Relaxed structures: WMoSe3Te

In a sheet of WMoSe3Te, every W atom was replaced by Ti, Nb or Sn. Each began in the structure of WMoSe3Te, and the atoms and the in-plane lattice relaxed within its symmetry.

A sheet of TiMoSe3Te, relaxed in PBEsol (GPAW):
6
Lattice="0 -5.9032 0 3.3714 0 0 0 0 16.5068" pbc="T T F"
Te 1.686 -1.102 6.488
Se 0 -4.054 6.73
Mo 0 -2.077 8.346
Ti 1.686 -4.968 8.4
Se 1.686 -1.089 9.943
Se 0 -4.013 10.01

A sheet of NbMoSe3Te, relaxed in PBEsol (GPAW):
6
Lattice="0 -5.8932 0 3.4048 0 0 0 0 16.5586" pbc="T T F"
Te 1.702 -1.099 6.529
Se 0 -4.013 6.721
Nb 1.702 -4.948 8.402
Mo 0 -2.109 8.383
Se 1.702 -1.103 9.975
Se 0 -4.002 10.069

A sheet of SnMoSe3Te, relaxed in PBEsol (GPAW):
6
Lattice="0 -6.6986 0 3.4282 0 0 0 0 16.5655" pbc="T T F"
Te 1.714 -1.456 6.548
Se 0 -4.296 6.734
Sn 1.714 -5.759 8.362
Mo 0 -2.439 8.437
Se 1.714 -1.368 9.956
Se 0 -4.317 10.064

A sheet of TiMoSe3Te, held on the lattice of WMoSe3Te, relaxed in PBEsol (GPAW):
6
Lattice="0 -5.7476 0 3.3216 0 0 0 0 16.57" pbc="T T F"
Te 1.661 -1.066 6.493
Se 0 -3.953 6.746
Ti 1.661 -4.849 8.44
Mo 0 -2.005 8.377
Se 1.661 -1.063 10.016
Se 0 -3.913 10.064
